Relaxed structures: Ti5SiN8

A uniaxial stress strained Ti5SiN8 along [100]. Positive strain is tensile. Indices refer to the conventional cell of the ordered crystal (I-4). The atoms and the rest of the lattice relaxed, so that the only stress is the imposed one.

Ti5SiN8 (I-4), relaxed in PBE (Quantum ESPRESSO):
{"group": "I-4", "cell": {"a": 7.036, "c": 6.974}, "sites": [["N", "8g", 0.0199, 0.2068, 0.6449], ["N", "8g", 0.0217, 0.2781, 0.0933], ["Si", "2b", 0, 0, 0.5], ["Ti", "2c", 0, 0.5, 0.25], ["Ti", "8g", 0.1363, 0.751, 0.87]]}

Ti5SiN8 (I-4), -1% uniaxial strain along [100], relaxed in PBE (Quantum ESPRESSO) (doubtful: the differences between the cells may be largely numerical noise or rounding):
{"group": "C2", "cell": {"a": 9.928, "b": 6.995, "c": 6.966, "beta": 134.55}, "sites": [["N", "4c", 0.0199, 0.3555, 0.8119], ["N", "4c", 0.0219, 0.9067, 0.743], ["N", "4c", 0.2059, 0.645, 0.2258], ["N", "4c", 0.2231, 0.5938, 0.7018], ["Si", "2a", 0, 0.5007, 0], ["Ti", "2b", 0, 0.7473, 0.5], ["Ti", "4c", 0.1346, 0.13, 0.3841], ["Ti", "4c", 0.2485, 0.87, 0.1118]]}

Ti5SiN8 (I-4), +1% uniaxial strain along [100], relaxed in PBE (Quantum ESPRESSO) (doubtful: the differences between the cells may be largely numerical noise or rounding):
{"group": "C2", "cell": {"a": 9.971, "b": 6.948, "c": 6.997, "beta": 134.54}, "sites": [["N", "4c", 0.0197, 0.6447, 0.8119], ["N", "4c", 0.0217, 0.093, 0.7424], ["N", "4c", 0.2056, 0.3548, 0.2252], ["N", "4c", 0.2229, 0.4065, 0.7018], ["Si", "2a", 0, 0.4992, 0], ["Ti", "2b", 0, 0.2528, 0.5], ["Ti", "4c", 0.1362, 0.8699, 0.3857], ["Ti", "4c", 0.2484, 0.1301, 0.1099]]}

Ti5SiN8 (I-4), +2% uniaxial strain along [100], relaxed in PBE (Quantum ESPRESSO) (doubtful: the differences between the cells may be largely numerical noise or rounding):
{"group": "C2", "cell": {"a": 9.99, "b": 6.919, "c": 6.959, "beta": 134.07}, "sites": [["N", "4c", 0.0194, 0.6443, 0.8105], ["N", "4c", 0.0214, 0.0929, 0.741], ["N", "4c", 0.2046, 0.3546, 0.2236], ["N", "4c", 0.2241, 0.4062, 0.7036], ["Si", "2a", 0, 0.4984, 0], ["Ti", "2b", 0, 0.2559, 0.5], ["Ti", "4c", 0.1361, 0.8698, 0.3863], ["Ti", "4c", 0.2478, 0.13, 0.1069]]}

Ti5SiN8 (I-4), +2% uniaxial strain along [100], other dimensions held, relaxed in PBE (Quantum ESPRESSO):
{"group": "C2", "cell": {"a": 10.052, "b": 6.972, "c": 7.037, "beta": 134.43}, "sites": [["N", "4c", 0.0216, 0.6456, 0.8146], ["N", "4c", 0.024, 0.0918, 0.7435], ["N", "4c", 0.2044, 0.354, 0.2259], ["N", "4c", 0.2216, 0.4075, 0.6982], ["Si", "2a", 0, 0.4991, 0], ["Ti", "2b", 0, 0.2531, 0.5], ["Ti", "4c", 0.1354, 0.87, 0.3848], ["Ti", "4c", 0.2483, 0.13, 0.1104]]}
